Relaxed structures: Mo3ReS5Se3

Biaxial strain was applied to Mo3ReS5Se3 in the (001) plane. Positive strain is tensile. Indices refer to the conventional cell of the ordered crystal (Pm). The atoms and the rest of the lattice relaxed, so that the only stress is the imposed one.

Mo3ReS5Se3 (Pm), +0.75% biaxial strain in the (001) plane, relaxed in PBE+D3(BJ) (GPAW):
{"group": "Pm", "cell": {"a": 5.534, "b": 3.187, "c": 12.293, "beta": 90.09}, "sites": [["Mo", "1a", 0.1663, 0, 0.2494], ["Mo", "1a", 0.8518, 0, 0.7537], ["Mo", "1b", 0.6669, 0.5, 0.249], ["Re", "1b", 0.3158, 0.5, 0.7542], ["S", "1a", 0.1734, 0, 0.8828], ["S", "1a", 0.8335, 0, 0.376], ["S", "1a", 0.8336, 0, 0.1227], ["S", "1b", 0.3322, 0.5, 0.1228], ["S", "1b", 0.3341, 0.5, 0.3756], ["Se", "1a", 0.1685, 0, 0.6067], ["Se", "1b", 0.6617, 0.5, 0.6179], ["Se", "1b", 0.6621, 0.5, 0.8891]]}

Mo3ReS5Se3 (Pm), +1.5% biaxial strain in the (001) plane, relaxed in PBE+D3(BJ) (GPAW):
{"group": "Pm", "cell": {"a": 5.575, "b": 3.211, "c": 12.249, "beta": 90.08}, "sites": [["Mo", "1a", 0.1662, 0, 0.2494], ["Mo", "1a", 0.8522, 0, 0.7537], ["Mo", "1b", 0.6668, 0.5, 0.249], ["Re", "1b", 0.3154, 0.5, 0.7541], ["S", "1a", 0.1737, 0, 0.8824], ["S", "1a", 0.8334, 0, 0.3757], ["S", "1a", 0.8336, 0, 0.1229], ["S", "1b", 0.3322, 0.5, 0.123], ["S", "1b", 0.334, 0.5, 0.3754], ["Se", "1a", 0.1689, 0, 0.6072], ["Se", "1b", 0.6616, 0.5, 0.6185], ["Se", "1b", 0.6618, 0.5, 0.8885]]}

Mo3ReS5Se3 (Pm), +1.5% biaxial strain in the (001) plane, other dimensions held, relaxed in PBE+D3(BJ) (GPAW):
{"group": "Pm", "cell": {"a": 5.575, "b": 3.211, "c": 12.333, "beta": 90.1}, "sites": [["Mo", "1a", 0.1663, 0, 0.2495], ["Mo", "1a", 0.8525, 0, 0.7537], ["Mo", "1b", 0.6669, 0.5, 0.249], ["Re", "1b", 0.315, 0.5, 0.7541], ["S", "1a", 0.1738, 0, 0.8816], ["S", "1a", 0.8336, 0, 0.375], ["S", "1a", 0.8336, 0, 0.1237], ["S", "1b", 0.3323, 0.5, 0.1238], ["S", "1b", 0.3341, 0.5, 0.3746], ["Se", "1a", 0.1688, 0, 0.6079], ["Se", "1b", 0.6614, 0.5, 0.6194], ["Se", "1b", 0.6618, 0.5, 0.8876]]}
